Relaxed structures: MgCd4S3Se2

In MgCd4S3Se2, one Cd atom in 16 (site 4 of 4) was replaced by Hg or Pb. All runs used one cell of 40 atoms, in which the atoms and the lattice relaxed.

MgCd4S3Se2 (Cm), relaxed in HSE06:
{"group": "Cm", "cell": {"a": 21.841, "b": 4.209, "c": 5.94, "beta": 105.68}, "sites": [["Cd", "2a", 0.0974, 0.5, 0.6053], ["Cd", "2a", 0.1976, 0, 0.1835], ["Cd", "2a", 0.4017, 0, 0.4105], ["Cd", "2a", 0.4989, 0.5, 0.0084], ["Mg", "2a", 0.3045, 0.5, 0.7918], ["S", "2a", 0.0963, 0, 0.8486], ["S", "2a", 0.4006, 0.5, 0.6552], ["S", "2a", 0.4996, 0, 0.2537], ["Se", "2a", 0.2013, 0.5, 0.4559], ["Se", "2a", 0.3021, 0, 0.0371]]}

MgCd4S3Se2 (started in Cm), relaxed in PBEsol (doubtful: it relaxed to a cell whose proportions differ from the given one's by over 8%):
40
Lattice="-1.6054 -8.3437 5.6587 1.6048 -8.344 -5.6594 9.2333 2.0865 5.6602" pbc="T T T"
S 3.135 -8.344 -3.709
Cd 2.763 -10.43 -2.327
Cd 2.763 -6.258 -2.327
Mg 6.897 -6.258 -1.031
Se 4.434 -10.429 -0.304
Se 4.434 -6.258 -0.304
S 8.465 -6.257 0.839
Cd 3.931 -12.515 1.197
Cd 3.931 -8.343 1.197
Cd 3.931 -4.172 1.197
S 1.53 -12.516 1.95
S 1.53 -8.344 1.95
S 1.53 -4.172 1.95
Cd 8.086 -8.343 2.226
Cd 8.086 -4.171 2.226
Se 5.642 -12.515 3.192
Se 5.642 -8.343 3.192
Se 5.643 -4.171 3.192
Se 5.643 0.001 3.192
Cd 1.158 -10.43 3.332
Cd 1.158 -6.258 3.333
S 9.633 -8.343 4.225
S 9.633 -4.172 4.225
Mg 5.292 -10.429 4.628
Mg 5.292 -6.257 4.628
Mg 5.292 -2.085 4.628
Se 2.829 -10.429 5.355
Se 2.829 -6.257 5.356
Cd 9.231 -10.429 5.599
Cd 9.231 -6.258 5.599
Cd 9.231 -2.086 5.599
S 6.86 -10.429 6.498
S 6.86 -6.257 6.498
S 6.861 -2.085 6.498
Cd 2.326 -8.343 6.856
Cd 6.481 -8.343 7.885
Cd 6.481 -4.171 7.885
S 8.028 -8.343 9.884
S 8.028 -4.171 9.884
Cd 7.626 -6.257 11.258

MgCd4S3Se2 (Cm), relaxed in r2SCAN:
{"group": "Cm", "cell": {"a": 21.807, "b": 4.204, "c": 5.931, "beta": 105.67}, "sites": [["Cd", "2a", 0.0974, 0.5, 0.6051], ["Cd", "2a", 0.1975, 0, 0.1831], ["Cd", "2a", 0.4018, 0, 0.4109], ["Cd", "2a", 0.4988, 0.5, 0.0084], ["Mg", "2a", 0.3045, 0.5, 0.7923], ["S", "2a", 0.0962, 0, 0.8482], ["S", "2a", 0.4006, 0.5, 0.6553], ["S", "2a", 0.4997, 0, 0.2535], ["Se", "2a", 0.2013, 0.5, 0.456], ["Se", "2a", 0.3022, 0, 0.0371]]}

MgCd4S3Se2 (Cm), relaxed in r2SCAN+rVV10:
{"group": "Cm", "cell": {"a": 21.709, "b": 4.186, "c": 5.904, "beta": 105.67}, "sites": [["Cd", "2a", 0.0975, 0.5, 0.6052], ["Cd", "2a", 0.1974, 0, 0.1825], ["Cd", "2a", 0.4018, 0, 0.4112], ["Cd", "2a", 0.4988, 0.5, 0.0088], ["Mg", "2a", 0.3045, 0.5, 0.7923], ["S", "2a", 0.0961, 0, 0.8479], ["S", "2a", 0.4007, 0.5, 0.6553], ["S", "2a", 0.4997, 0, 0.2536], ["Se", "2a", 0.2013, 0.5, 0.4559], ["Se", "2a", 0.3022, 0, 0.0373]]}

MgCd4S3Se2 (started in Cm), relaxed in HISS+SOC:
40
Lattice="-1.6124 -8.3715 5.6833 1.6125 -8.3728 -5.6854 9.2572 2.0937 5.6805" pbc="T T T"
S 3.15 -8.372 -3.729
Cd 2.778 -10.466 -2.336
Cd 2.778 -6.28 -2.336
Mg 6.914 -6.279 -1.042
Se 4.455 -10.465 -0.305
Se 4.455 -6.279 -0.304
S 8.479 -6.279 0.83
Cd 3.95 -12.558 1.2
Cd 3.95 -8.372 1.2
Cd 3.95 -4.186 1.201
S 1.537 -12.558 1.955
S 1.537 -8.372 1.955
S 1.537 -4.185 1.956
Cd 8.104 -8.372 2.229
Cd 8.104 -4.186 2.23
Se 5.656 -12.558 3.212
Se 5.656 -8.372 3.213
Se 5.656 -4.186 3.213
Se 5.656 0 3.214
Cd 1.166 -10.465 3.348
Cd 1.166 -6.279 3.349
S 9.66 -8.372 4.234
S 9.66 -4.185 4.235
Mg 5.302 -10.465 4.642
Mg 5.302 -6.279 4.642
Mg 5.302 -2.093 4.643
Se 2.843 -10.464 5.38
Se 2.843 -6.278 5.38
Cd 9.252 -10.465 5.618
Cd 9.252 -6.279 5.618
Cd 9.252 -2.093 5.619
S 6.866 -10.464 6.513
S 6.866 -6.278 6.514
S 6.866 -2.092 6.514
Cd 2.337 -8.371 6.885
Cd 6.491 -8.372 7.914
Cd 6.491 -4.186 7.914
S 8.048 -8.371 9.919
S 8.048 -4.185 9.919
Cd 7.639 -6.278 11.303

Hg substituting for Cd (site 4 of 4) in MgCd4S3Se2 (Cm), 1 in 16, relaxed in HSE06:
40
Lattice="-1.6227 -8.4199 5.7169 1.6225 -8.42 -5.7172 9.3096 2.1052 5.7113" pbc="T T T"
S 3.174 -8.431 -3.759
Cd 2.792 -10.526 -2.346
Hg 2.813 -6.315 -2.336
Mg 6.96 -6.315 -1.055
Se 4.487 -10.524 -0.31
Se 4.498 -6.315 -0.286
S 8.521 -6.315 0.828
Cd 3.979 -12.63 1.204
Cd 3.972 -8.429 1.213
Cd 3.973 -4.201 1.214
S 1.551 -12.619 1.958
S 1.546 -8.42 1.967
S 1.545 -4.21 1.967
Cd 8.144 -8.419 2.241
Cd 8.146 -4.21 2.238
Se 5.685 -12.629 3.236
Se 5.686 -8.42 3.24
Se 5.687 -4.209 3.24
Se 5.685 -0.001 3.237
Cd 1.169 -10.524 3.371
Cd 1.172 -6.315 3.368
S 9.712 -8.42 4.256
S 9.704 -4.21 4.259
Mg 5.332 -10.526 4.668
Mg 5.332 -6.314 4.668
Mg 5.333 -2.104 4.669
Se 2.864 -10.526 5.408
Se 2.864 -6.315 5.407
Cd 9.299 -10.527 5.648
Cd 9.302 -2.103 5.65
Cd 9.302 -6.316 5.65
S 6.899 -10.525 6.546
S 6.899 -6.315 6.547
S 6.899 -2.103 6.548
Cd 2.356 -8.419 6.921
Cd 6.522 -8.42 7.957
Cd 6.522 -4.209 7.956
S 8.089 -8.419 9.973
S 8.091 -4.21 9.972
Cd 7.677 -6.312 11.366

Hg substituting for Cd (site 4 of 4) in MgCd4S3Se2 (Cm), 1 in 16, relaxed in PBEsol (doubtful: it relaxed to a cell whose proportions differ from the given one's by over 8%):
40
Lattice="-1.6068 -8.3479 5.6624 1.6061 -8.3482 -5.663 9.2348 2.0876 5.6621" pbc="T T T"
S 3.141 -8.364 -3.723
Cd 2.76 -10.437 -2.327
Hg 2.783 -6.261 -2.321
Mg 6.905 -6.261 -1.04
Se 4.436 -10.432 -0.307
Se 4.449 -6.261 -0.277
S 8.467 -6.26 0.837
Cd 3.936 -12.52 1.192
Cd 3.928 -8.356 1.205
Cd 3.928 -4.165 1.206
S 1.534 -12.507 1.939
S 1.527 -8.347 1.952
S 1.527 -4.175 1.952
Cd 8.087 -8.345 2.225
Cd 8.088 -4.174 2.223
Se 5.643 -12.521 3.19
Se 5.644 -8.349 3.197
Se 5.644 -4.172 3.196
Se 5.644 -0.001 3.191
Cd 1.154 -10.433 3.336
Cd 1.157 -6.261 3.334
S 9.632 -8.346 4.225
S 9.622 -4.174 4.23
Mg 5.293 -10.437 4.629
Mg 5.292 -6.26 4.63
Mg 5.294 -2.084 4.631
Se 2.829 -10.438 5.355
Se 2.828 -6.261 5.357
Cd 9.228 -10.436 5.597
Cd 9.231 -6.262 5.601
Cd 9.23 -2.085 5.601
S 6.86 -10.436 6.5
S 6.859 -6.261 6.502
S 6.859 -2.084 6.503
Cd 2.33 -8.349 6.855
Cd 6.481 -8.349 7.887
Cd 6.482 -4.173 7.886
S 8.026 -8.349 9.888
S 8.027 -4.174 9.887
Cd 7.623 -6.26 11.26

Hg substituting for Cd (site 4 of 4) in MgCd4S3Se2 (Cm), 1 in 16, relaxed in r2SCAN:
40
Lattice="-1.6209 -8.412 5.709 1.6205 -8.4121 -5.7094 9.2968 2.1034 5.703" pbc="T T T"
S 3.168 -8.429 -3.757
Cd 2.788 -10.517 -2.341
Hg 2.814 -6.309 -2.331
Mg 6.952 -6.309 -1.059
Se 4.483 -10.513 -0.31
Se 4.499 -6.309 -0.277
S 8.509 -6.309 0.826
Cd 3.972 -12.618 1.203
Cd 3.964 -8.422 1.215
Cd 3.964 -4.195 1.216
S 1.547 -12.601 1.951
S 1.54 -8.412 1.965
S 1.54 -4.206 1.965
Cd 8.135 -8.41 2.235
Cd 8.137 -4.206 2.233
Se 5.679 -12.617 3.232
Se 5.679 -8.413 3.238
Se 5.68 -4.204 3.238
Se 5.679 -0.001 3.232
Cd 1.167 -10.514 3.368
Cd 1.17 -6.309 3.365
S 9.698 -8.411 4.251
S 9.687 -4.206 4.256
Mg 5.324 -10.517 4.657
Mg 5.324 -6.308 4.658
Mg 5.325 -2.101 4.658
Se 2.862 -10.517 5.4
Se 2.862 -6.309 5.4
Cd 9.284 -10.517 5.637
Cd 9.287 -6.31 5.641
Cd 9.287 -2.101 5.641
S 6.888 -10.516 6.536
S 6.887 -6.31 6.537
S 6.888 -2.101 6.538
Cd 2.352 -8.412 6.912
Cd 6.516 -8.413 7.943
Cd 6.516 -4.205 7.942
S 8.077 -8.412 9.96
S 8.079 -4.206 9.958
Cd 7.664 -6.307 11.347

Hg substituting for Cd (site 4 of 4) in MgCd4S3Se2 (Cm), 1 in 16, relaxed in r2SCAN+rVV10:
40
Lattice="-1.6134 -8.3739 5.6821 1.613 -8.3741 -5.6825 9.2543 2.0939 5.6762" pbc="T T T"
S 3.15 -8.39 -3.739
Cd 2.775 -10.469 -2.33
Hg 2.803 -6.28 -2.32
Mg 6.919 -6.28 -1.053
Se 4.462 -10.466 -0.308
Se 4.478 -6.28 -0.275
S 8.472 -6.28 0.823
Cd 3.951 -12.561 1.199
Cd 3.943 -8.385 1.211
Cd 3.943 -4.176 1.212
S 1.536 -12.545 1.942
S 1.53 -8.374 1.956
S 1.53 -4.187 1.956
Cd 8.099 -8.372 2.224
Cd 8.102 -4.187 2.222
Se 5.654 -12.56 3.216
Se 5.654 -8.375 3.222
Se 5.655 -4.185 3.222
Se 5.654 -0.001 3.216
Cd 1.166 -6.28 3.349
Cd 1.162 -10.466 3.352
S 9.654 -8.373 4.231
S 9.645 -4.187 4.235
Mg 5.3 -10.469 4.636
Mg 5.299 -6.28 4.636
Mg 5.301 -2.091 4.637
Se 2.848 -10.469 5.374
Se 2.848 -6.28 5.375
Cd 9.241 -10.47 5.608
Cd 9.245 -6.282 5.612
Cd 9.246 -2.092 5.612
S 6.858 -10.468 6.506
S 6.858 -6.281 6.507
S 6.859 -2.091 6.508
Cd 2.338 -8.374 6.882
Cd 6.487 -8.375 7.905
Cd 6.487 -4.186 7.904
S 8.041 -8.374 9.913
S 8.043 -4.187 9.912
Cd 7.629 -6.278 11.292

Hg substituting for Cd (site 4 of 4) in MgCd4S3Se2 (Cm), 1 in 16, relaxed in HISS+SOC:
40
Lattice="-1.613 -8.3716 5.6847 1.6133 -8.3732 -5.6869 9.2559 2.0937 5.6806" pbc="T T T"
S 3.152 -8.376 -3.733
Cd 2.774 -10.465 -2.335
Hg 2.792 -6.28 -2.326
Mg 6.916 -6.28 -1.049
Se 4.455 -10.466 -0.307
Se 4.459 -6.279 -0.292
S 8.476 -6.28 0.827
Cd 3.951 -12.561 1.198
Cd 3.946 -8.38 1.203
Cd 3.947 -4.179 1.205
S 1.539 -12.554 1.952
S 1.536 -8.373 1.957
S 1.536 -4.184 1.957
Cd 8.102 -8.374 2.227
Cd 8.105 -4.187 2.226
Se 5.655 -12.557 3.211
Se 5.655 -8.372 3.213
Se 5.657 -4.185 3.214
Se 5.654 -0.001 3.213
Cd 1.163 -6.279 3.348
Cd 1.161 -10.467 3.351
S 9.656 -8.373 4.234
S 9.656 -4.186 4.234
Mg 5.301 -10.465 4.642
Mg 5.302 -6.279 4.642
Mg 5.302 -2.093 4.643
Se 2.841 -10.464 5.379
Se 2.842 -6.278 5.378
Cd 9.249 -10.469 5.618
Cd 9.253 -6.28 5.617
Cd 9.253 -2.092 5.618
S 6.865 -10.464 6.513
S 6.866 -6.279 6.513
S 6.866 -2.092 6.514
Cd 2.338 -8.369 6.884
Cd 6.49 -8.371 7.914
Cd 6.489 -4.186 7.913
S 8.043 -8.369 9.921
S 8.045 -4.185 9.919
Cd 7.635 -6.275 11.305

Pb substituting for Cd (site 4 of 4) in MgCd4S3Se2 (Cm), 1 in 16, relaxed in HSE06:
40
Lattice="-1.6338 -8.4766 5.7437 1.6356 -8.4781 -5.7455 9.3493 2.1189 5.7306" pbc="T T T"
S 3.259 -8.705 -3.916
Cd 2.803 -10.662 -2.359
Pb 2.813 -6.365 -2.402
Mg 7.049 -6.356 -1.047
Se 4.523 -10.547 -0.335
Se 4.643 -6.357 -0.148
S 8.606 -6.341 0.837
Cd 4.05 -12.669 1.159
Cd 4.006 -8.497 1.265
Cd 3.984 -4.213 1.251
S 1.608 -12.502 1.829
S 1.557 -8.438 1.973
S 1.543 -4.276 1.972
Cd 8.159 -8.437 2.248
Cd 8.122 -4.244 2.248
Se 5.719 -12.731 3.233
Se 5.717 0.006 3.247
Se 5.716 -8.484 3.299
Se 5.679 -4.22 3.289
Cd 1.176 -10.534 3.38
Cd 1.168 -6.358 3.4
S 9.75 -8.443 4.247
S 9.552 -4.236 4.361
Mg 5.379 -10.629 4.677
Mg 5.341 -6.353 4.701
Mg 5.363 -2.092 4.696
Se 2.904 -10.645 5.398
Se 2.866 -6.359 5.446
Cd 9.327 -10.564 5.614
Cd 9.296 -6.385 5.712
Cd 9.286 -2.087 5.709
S 6.935 -10.624 6.569
S 6.894 -6.375 6.601
S 6.889 -2.089 6.613
Cd 2.429 -8.53 6.906
Cd 6.537 -8.511 7.973
Cd 6.553 -4.238 7.989
S 8.12 -8.514 9.979
S 8.118 -4.238 10.018
Cd 7.716 -6.396 11.357

Pb substituting for Cd (site 4 of 4) in MgCd4S3Se2 (Cm), 1 in 16, relaxed in PBEsol (doubtful: it relaxed to a cell whose proportions differ from the given one's by over 8%):
40
Lattice="-1.618 -8.4035 5.6888 1.6192 -8.4044 -5.6898 9.2704 2.1006 5.6791" pbc="T T T"
S 3.225 -8.635 -3.876
Pb 2.778 -6.309 -2.385
Cd 2.768 -10.571 -2.332
Mg 6.991 -6.301 -1.036
Se 4.474 -10.453 -0.333
Se 4.588 -6.302 -0.147
S 8.545 -6.285 0.844
Cd 4.007 -12.558 1.148
Cd 3.934 -4.174 1.238
Cd 3.958 -8.426 1.254
S 1.592 -12.386 1.812
S 1.538 -8.365 1.959
S 1.523 -4.239 1.958
Cd 8.094 -8.362 2.231
Cd 8.063 -4.208 2.23
Se 5.677 -12.622 3.184
Se 5.634 -4.184 3.24
Se 5.674 0.005 3.2
Se 5.67 -8.41 3.254
Cd 1.158 -10.44 3.351
Cd 1.153 -6.303 3.367
S 9.664 -8.371 4.215
S 9.463 -4.2 4.333
Mg 5.34 -10.54 4.636
Mg 5.298 -6.296 4.66
Mg 5.326 -2.074 4.655
Se 2.87 -10.555 5.345
Se 2.829 -6.304 5.395
Cd 9.251 -10.476 5.563
Cd 9.224 -6.335 5.662
Cd 9.214 -2.064 5.66
S 6.894 -10.534 6.522
S 6.852 -6.321 6.553
S 6.847 -2.07 6.568
Cd 2.402 -8.457 6.84
Cd 6.492 -8.439 7.899
Cd 6.512 -4.203 7.914
S 8.05 -8.439 9.892
S 8.05 -4.202 9.931
Cd 7.656 -6.338 11.252

Pb substituting for Cd (site 4 of 4) in MgCd4S3Se2 (Cm), 1 in 16, relaxed in r2SCAN:
40
Lattice="-1.6331 -8.4677 5.7344 1.6347 -8.4691 -5.7362 9.334 2.1169 5.7183" pbc="T T T"
S 3.255 -8.705 -3.916
Pb 2.803 -6.359 -2.41
Cd 2.799 -10.653 -2.349
Mg 7.034 -6.349 -1.052
Se 4.521 -10.533 -0.336
Se 4.631 -6.35 -0.154
S 8.592 -6.332 0.831
Cd 4.046 -12.654 1.159
Cd 3.973 -4.208 1.247
Cd 3.996 -8.487 1.263
S 1.606 -12.48 1.821
S 1.552 -8.427 1.973
S 1.537 -4.273 1.972
Cd 8.144 -8.424 2.238
Cd 8.111 -4.241 2.243
Se 5.715 -12.718 3.227
Se 5.712 0.006 3.244
Se 5.707 -8.474 3.293
Se 5.669 -4.217 3.283
Cd 1.174 -10.521 3.38
Cd 1.166 -6.351 3.4
S 9.733 -8.432 4.236
S 9.534 -4.231 4.359
Mg 5.372 -10.619 4.663
Mg 5.33 -6.346 4.688
Mg 5.355 -2.09 4.683
Se 2.904 -10.635 5.389
Se 2.862 -6.353 5.44
Cd 9.309 -10.552 5.599
Cd 9.281 -6.382 5.702
Cd 9.27 -2.08 5.7
S 6.924 -10.616 6.556
S 6.881 -6.369 6.588
S 6.876 -2.085 6.601
Cd 2.426 -8.523 6.898
Cd 6.527 -8.505 7.954
Cd 6.547 -4.234 7.97
S 8.105 -8.507 9.959
S 8.103 -4.233 10.003
Cd 7.699 -6.39 11.332

Pb substituting for Cd (site 4 of 4) in MgCd4S3Se2 (Cm), 1 in 16, relaxed in r2SCAN+rVV10:
40
Lattice="-1.6261 -8.4327 5.7049 1.628 -8.4349 -5.7077 9.2887 2.1083 5.6877" pbc="T T T"
S 3.242 -8.687 -3.901
Pb 2.787 -6.336 -2.416
Cd 2.784 -10.616 -2.332
Mg 6.998 -6.321 -1.049
Se 4.503 -10.488 -0.335
Se 4.6 -6.324 -0.164
S 8.552 -6.303 0.826
Cd 4.026 -12.6 1.155
Cd 3.947 -4.191 1.237
Cd 3.971 -8.452 1.255
S 1.598 -12.416 1.81
S 1.541 -8.39 1.964
S 1.526 -4.259 1.964
Cd 8.102 -8.386 2.221
Cd 8.073 -4.224 2.231
Se 5.692 -12.667 3.207
Se 5.687 0.007 3.229
Se 5.678 -8.437 3.275
Se 5.64 -4.2 3.263
Cd 1.168 -10.472 3.37
Cd 1.161 -6.326 3.387
S 9.684 -8.396 4.211
S 9.491 -4.212 4.338
Mg 5.35 -10.577 4.635
Mg 5.303 -6.318 4.664
Mg 5.332 -2.082 4.658
Se 2.895 -10.593 5.36
Se 2.847 -6.327 5.417
Cd 9.264 -10.507 5.567
Cd 9.239 -6.357 5.669
Cd 9.227 -2.068 5.669
S 6.893 -10.574 6.523
S 6.85 -6.343 6.554
S 6.844 -2.076 6.57
Cd 2.415 -8.491 6.865
Cd 6.495 -8.471 7.907
Cd 6.521 -4.217 7.927
S 8.064 -8.473 9.905
S 8.064 -4.215 9.955
Cd 7.66 -6.365 11.269

Pb substituting for Cd (site 4 of 4) in MgCd4S3Se2 (Cm), 1 in 16, relaxed in HISS+SOC:
40
Lattice="-1.6262 -8.4353 5.7104 1.6283 -8.4383 -5.7142 9.2926 2.1093 5.6947" pbc="T T T"
S 3.243 -8.682 -3.898
Pb 2.79 -6.336 -2.404
Cd 2.784 -10.617 -2.344
Mg 7.003 -6.326 -1.048
Se 4.495 -10.497 -0.334
Se 4.597 -6.327 -0.162
S 8.556 -6.31 0.832
Cd 4.025 -12.608 1.152
Cd 3.954 -4.192 1.236
Cd 3.975 -8.457 1.251
S 1.602 -12.425 1.818
S 1.545 -8.394 1.964
S 1.532 -4.258 1.964
Cd 8.113 -8.397 2.23
Cd 8.08 -4.224 2.232
Se 5.691 -12.669 3.205
Se 5.687 0.005 3.221
Se 5.682 -8.441 3.266
Se 5.645 -4.202 3.256
Cd 1.165 -10.478 3.364
Cd 1.158 -6.327 3.382
S 9.69 -8.402 4.22
S 9.492 -4.214 4.339
Mg 5.348 -10.576 4.645
Mg 5.307 -6.322 4.671
Mg 5.332 -2.084 4.666
Se 2.883 -10.592 5.366
Se 2.841 -6.328 5.418
Cd 9.275 -10.513 5.581
Cd 9.243 -6.355 5.675
Cd 9.234 -2.074 5.674
S 6.899 -10.572 6.532
S 6.857 -6.344 6.564
S 6.853 -2.079 6.577
Cd 2.41 -8.49 6.866
Cd 6.501 -8.47 7.924
Cd 6.52 -4.218 7.941
S 8.067 -8.47 9.921
S 8.067 -4.216 9.964
Cd 7.667 -6.364 11.292
